Relaxed structures: Al4PAs2Sb

A uniaxial stress strained Al4PAs2Sb along [0001]. Positive strain is tensile. The atoms and the rest of the lattice relaxed, so that the only stress is the imposed one.

Al4PAs2Sb (R3m), relaxed in PBEsol (VASP):
{"group": "R3m", "cell": {"a": 4.062, "c": 39.92}, "sites": [["Al", "3a", 0, 0, 0.0032], ["Al", "3a", 0, 0, 0.2551], ["Al", "3a", 0, 0, 0.4952], ["Al", "3a", 0, 0, 0.7469], ["As", "3a", 0, 0, 0.3166], ["As", "3a", 0, 0, 0.8086], ["P", "3a", 0, 0, 0.0627], ["Sb", "3a", 0, 0, 0.5617]]}

Al4PAs2Sb (R3m), relaxed in r2SCAN (VASP):
{"group": "R3m", "cell": {"a": 4.064, "c": 39.942}, "sites": [["Al", "3a", 0, 0, 0.253], ["Al", "3a", 0, 0, 0.5048], ["Al", "3a", 0, 0, 0.7449], ["Al", "3a", 0, 0, 0.9968], ["As", "3a", 0, 0, 0.1914], ["As", "3a", 0, 0, 0.6835], ["P", "3a", 0, 0, 0.9374], ["Sb", "3a", 0, 0, 0.4383]]}

Al4PAs2Sb (R3m), -0.5% uniaxial strain along [0001], relaxed in PBEsol (VASP):
{"group": "R3m", "cell": {"a": 4.067, "c": 39.72}, "sites": [["Al", "3a", 0, 0, 0.2532], ["Al", "3a", 0, 0, 0.5049], ["Al", "3a", 0, 0, 0.745], ["Al", "3a", 0, 0, 0.9968], ["As", "3a", 0, 0, 0.1913], ["As", "3a", 0, 0, 0.6833], ["P", "3a", 0, 0, 0.9372], ["Sb", "3a", 0, 0, 0.4383]]}

Al4PAs2Sb (R3m), -0.5% uniaxial strain along [0001], relaxed in r2SCAN (VASP):
{"group": "R3m", "cell": {"a": 4.068, "c": 39.743}, "sites": [["Al", "3a", 0, 0, 0.2531], ["Al", "3a", 0, 0, 0.5049], ["Al", "3a", 0, 0, 0.745], ["Al", "3a", 0, 0, 0.9969], ["As", "3a", 0, 0, 0.1913], ["As", "3a", 0, 0, 0.6834], ["P", "3a", 0, 0, 0.9373], ["Sb", "3a", 0, 0, 0.4382]]}

Al4PAs2Sb (R3m), +0.5% uniaxial strain along [0001], relaxed in PBEsol (VASP):
{"group": "R3m", "cell": {"a": 4.058, "c": 40.12}, "sites": [["Al", "3a", 0, 0, 0.253], ["Al", "3a", 0, 0, 0.5047], ["Al", "3a", 0, 0, 0.7449], ["Al", "3a", 0, 0, 0.9967], ["As", "3a", 0, 0, 0.1915], ["As", "3a", 0, 0, 0.6835], ["P", "3a", 0, 0, 0.9374], ["Sb", "3a", 0, 0, 0.4384]]}

Al4PAs2Sb (R3m), +0.5% uniaxial strain along [0001], relaxed in r2SCAN (VASP):
{"group": "R3m", "cell": {"a": 4.06, "c": 40.142}, "sites": [["Al", "3a", 0, 0, 0.2529], ["Al", "3a", 0, 0, 0.5047], ["Al", "3a", 0, 0, 0.7449], ["Al", "3a", 0, 0, 0.9968], ["As", "3a", 0, 0, 0.1914], ["As", "3a", 0, 0, 0.6836], ["P", "3a", 0, 0, 0.9375], ["Sb", "3a", 0, 0, 0.4383]]}

Al4PAs2Sb (R3m), +1% uniaxial strain along [0001], relaxed in PBEsol (VASP):
{"group": "R3m", "cell": {"a": 4.054, "c": 40.319}, "sites": [["Al", "3a", 0, 0, 0.253], ["Al", "3a", 0, 0, 0.5046], ["Al", "3a", 0, 0, 0.7448], ["Al", "3a", 0, 0, 0.9966], ["As", "3a", 0, 0, 0.1915], ["As", "3a", 0, 0, 0.6836], ["P", "3a", 0, 0, 0.9375], ["Sb", "3a", 0, 0, 0.4384]]}

Al4PAs2Sb (R3m), +1% uniaxial strain along [0001], relaxed in r2SCAN (VASP):
{"group": "R3m", "cell": {"a": 4.056, "c": 40.342}, "sites": [["Al", "3a", 0, 0, 0.2529], ["Al", "3a", 0, 0, 0.5046], ["Al", "3a", 0, 0, 0.7448], ["Al", "3a", 0, 0, 0.9967], ["As", "3a", 0, 0, 0.1915], ["As", "3a", 0, 0, 0.6836], ["P", "3a", 0, 0, 0.9375], ["Sb", "3a", 0, 0, 0.4383]]}

Al4PAs2Sb (R3m), +1% uniaxial strain along [0001], other dimensions held, relaxed in PBEsol (VASP):
{"group": "R3m", "cell": {"a": 4.062, "c": 40.319}, "sites": [["Al", "3a", 0, 0, 0.253], ["Al", "3a", 0, 0, 0.5046], ["Al", "3a", 0, 0, 0.7448], ["Al", "3a", 0, 0, 0.9967], ["As", "3a", 0, 0, 0.1915], ["As", "3a", 0, 0, 0.6836], ["P", "3a", 0, 0, 0.9374], ["Sb", "3a", 0, 0, 0.4384]]}

Al4PAs2Sb (R3m), +1% uniaxial strain along [0001], other dimensions held, relaxed in r2SCAN (VASP):
{"group": "R3m", "cell": {"a": 4.064, "c": 40.342}, "sites": [["Al", "3a", 0, 0, 0.2529], ["Al", "3a", 0, 0, 0.5046], ["Al", "3a", 0, 0, 0.7448], ["Al", "3a", 0, 0, 0.9968], ["As", "3a", 0, 0, 0.1915], ["As", "3a", 0, 0, 0.6836], ["P", "3a", 0, 0, 0.9376], ["Sb", "3a", 0, 0, 0.4383]]}
